Magnetic moments of La3Fe5GeO14 (P3)

The starting structure is that of La3Ga5SiO14 (P3), with Ga replaced by Fe, and Si replaced by Ge.

VASP relaxed the atoms and the lattice in PBE+U, with PBE PAW potentials (O, Fe_pv, Ge_d, La), a 520 eV cutoff, Gaussian smearing of 0.05 eV, U = 5.3 eV on Fe d and 3×3×4 k-points along the computed cell's own vectors. r2SCAN was run once at that geometry, with no U, from the same starting spins. The spins are collinear and spin–orbit coupling is left out, so no moment has an orbital part. An atom's moment is the part within a sphere round it, so the atoms' moments needn't add up to the cell's. In a test, such moments on V to Ni lay typically 0.2 to 0.4 μB from measured ordered moments. In a test, a search of spin orders like the one below ended with antiparallel spins for three in four known antiferromagnets, and with parallel ones for seven in eight ferromagnets.

Computing times, on virtual CPUs of a shared Intel Xeon server
Method | k-points | Work | Runs | Total CPU time
PBE+U (VASP) | 3×3×4 | 1 cell of 23 atoms, relaxed | 8 | 3.7 h
r2SCAN (VASP) | 3×3×4 | 1 cell of 23 atoms, fixed geometry | 1 | 53 min
A total includes any relaxation, mostly from another method's geometry, and further runs for band edges, spin states, other properties or references, whose cells and meshes can differ.

The PBE+U formation energy is against the pure elements, each relaxed by the same method but with no U on Fe. It includes the fitted corrections of Wang et al. (2021) that the Materials Project uses: −0.687 eV for each O and −2.256 eV for each Fe. In a test on known compounds, such values lay typically 0.05 eV per atom from measured enthalpies, and over 0.18 in one case of ten. It doesn't show whether the crystal is stable against other compounds.

Property | Method and value
Net spin moment of the 23-atom cell | PBE+U gives 5.00 μB, r2SCAN gives 5.00 μB
Formation energy | PBE+U gives −2.502 eV/atom
Volume | PBE+U gives 13.52 Å³ per atom

In PBE+U the state given has antiparallel spins that don't cancel, and a gap at the computed k-points. Its spins started with sizes of 5 μB on Fe. The crystal was first relaxed from a start with parallel spins, and two other patterns of signs were then tried at that geometry. The lower lay 99 meV per atom of Fe below the first state, so it was relaxed in its turn and is the one given. The first had parallel spins, with a net moment of 25.00 μB for this cell. An order that wasn't tried may lie lower. The relaxation kept the symmetry of the atoms and their starting spins. Any distortions of under 0.02 Å were then averaged out.

The crystal is trigonal, P3 (No. 143), with a = 8.278 Å, c = 5.241 Å. These and the sites are of the conventional cell, and the computed one has 23 atoms.

Element | Site | Position | Spin moment in PBE+U (μB) | Spin moment in r2SCAN (μB)
O | 1a | 0, 0, 0.1936 | 0.00 | 0.00
O | 1b | 1/3, 2/3, 0.8186 | −0.14 | −0.19
O | 3d | 0.3133, 0.4502, 0.3124 | −0.02 | −0.02
O | 3d | 0.2118, 0.1637, 0.6860 | 0.07 | 0.09
O | 3d | 0.5398, 0.1041, 0.7833 | 0.04 | 0.05
O | 3d | 0.4607, 0.1614, 0.2645 | 0.10 | 0.13
Fe | 3d | 0.6580, 0.1012, 0.4771 | 4.24 | 4.03
Fe | 1c | 2/3, 1/3, 0.9986 | −4.24 | −4.02
Fe | 1b | 1/3, 2/3, 0.4606 | −4.13 | −3.87
Ge | 1a | 0, 0, 0.5292 | 0.01 | 0.01
La | 3d | 0.0849, 0.3373, 0.9766 | 0.02 | 0.02